Computed properties of TiRh5 (Cmmm)

The starting structure is a calculated one from the Alexandria database (agm002245006).

How was it computed?
VASP relaxed the cell in r2SCAN, with PBE PAW potentials (Ti_sv, Rh_pv), a 500 eV cutoff, Gaussian smearing of 0.1 eV. That geometry also served for RPA@r2SCAN (VASP). A copy was also relaxed with PBEsol (VASP) and the machine-learned potential MACE-MPA-0.

Computing times, on virtual CPUs of a shared Intel Xeon server
Method | k-points | One run
r2SCAN (VASP) | 10×10×9 | not given
r2SCAN (GPAW) | 10×10×9 | 7.1 min on 8 CPUs
PBEsol (VASP) | 10×10×9 | not given
M11-L (VASP) | 10×10×9 | not given
LAK (VASP) | 10×10×9 | not given
RPA@r2SCAN (VASP) | n/a | not given
MACE-MPA-0 | n/a | under 1 s on 1 CPU
One run is the wall time to compute the 6-atom cell from scratch, at fixed geometry with those k-points, plus any analysis of its bands, orbitals and charges, which differs between methods. The RPA's time for a cell covers about twenty starts of its program, on the primitive cell and several k-meshes, which count as one run.

The RPA's numerical error is about 5 meV per atom in a crystal with a clear gap and 15 in one without, or at times three times that, so it doesn't resolve smaller differences. The density of states is a broadened average over interpolated bands, and can be 20% or more from the value at the Fermi level itself.

What does the calculation predict?
Method | Formation energy (eV/atom) | Volume per atom (Å³) | Bulk modulus (GPa) | Density of states at E_F (states/eV per atom)
r2SCAN | −0.440 | 13.96 | n/a | 1.01
PBEsol | −0.411 | 13.67 | n/a | 1.06
RPA@r2SCAN | −0.386 | n/a | n/a | n/a
MACE-MPA-0 | −0.406 | 14.25 | 248 | n/a

It has no band gap in r2SCAN, and the states at the Fermi level are mainly Rh d.

What is known of its stability?
At 0 K, MACE-MPA-0 finds no imaginary vibration in a supercell of 48 atoms.

Where are the atoms?
The crystal is orthorhombic (Cmmm). Its primitive cell in fractional coordinates:
a, b, c = 6.065, 6.065, 3.821 Å; α, β, γ = 90°, 90°, 143.43°
Ti 0 0 0
Rh 0.5 0.5 0.5
Rh 0.664 0.336 0
Rh 0.336 0.664 0
Rh 0.8326 0.1674 0.5
Rh 0.1674 0.8326 0.5